Crystal record: TiPt9Cu2 (I4/mmm)

This crystal was derived from TiPt9Cu2 (P4/mmm) by rearranging the Ti and Cu atoms into a pattern of space group I4/mmm.

Method
We optimised the atoms and lattice with plane-wave r2SCAN in VASP, keeping the symmetry. For comparison we relaxed it with PBEsol (VASP) and the machine-learned potential MACE-MPA-0.

Computing times, on virtual CPUs of a shared Intel Xeon server
Method | k-points | One run
r2SCAN (VASP) | 6×6×6 | not given
r2SCAN (GPAW) | 6×6×6 | 70 min on 8 CPUs
PBEsol (VASP) | 6×6×6 | not given
MACE-MPA-0 | n/a | under 1 s on 1 CPU
One run is the wall time to compute the 24-atom cell from scratch, at fixed geometry with those k-points, plus any analysis of its bands, orbitals and charges, which differs between methods.

The density of states is a broadened average over interpolated bands, and can be 20% or more from the value at the Fermi level itself. The k-mesh alone can make changes of about 3% in the density of states, so its trend here is hardly resolved.

Structure
{"space_group": "I4/mmm (No. 139)", "abc_angstrom": [5.508, 5.508, 23.215], "angles": [90, 90, 90], "sites": [["Ti", "4e", 0, 0, 0.3368], ["Cu", "4e", 0, 0, 0.1662], ["Cu", "2a", 0, 0, 0], ["Cu", "2b", 0, 0, 0.5], ["Pt", "8g", 0, 0.5, 0.1667], ["Pt", "16m", 0.2497, 0.2497, 0.0834], ["Pt", "4c", 0, 0.5, 0], ["Pt", "8f", 0.25, 0.25, 0.25]]}

Properties
Method | Formation energy (eV/atom) | Volume per atom (Å³) | Bulk modulus (GPa) | Density of states within 0.4 eV of E_F (states/eV per atom)
r2SCAN | −0.397 | 14.68 | n/a | 0.87
PBEsol | −0.366 | 14.38 | n/a | 0.91
MACE-MPA-0 | −0.366 | 14.97 | 222 | n/a

It has no band gap in r2SCAN, and the states at the Fermi level are mainly Pt d.

Stability
At 0 K, MACE-MPA-0 finds no imaginary vibration at the zone centre. In r2SCAN another ordering, of space group I4/mmm, lies 16 meV/atom lower.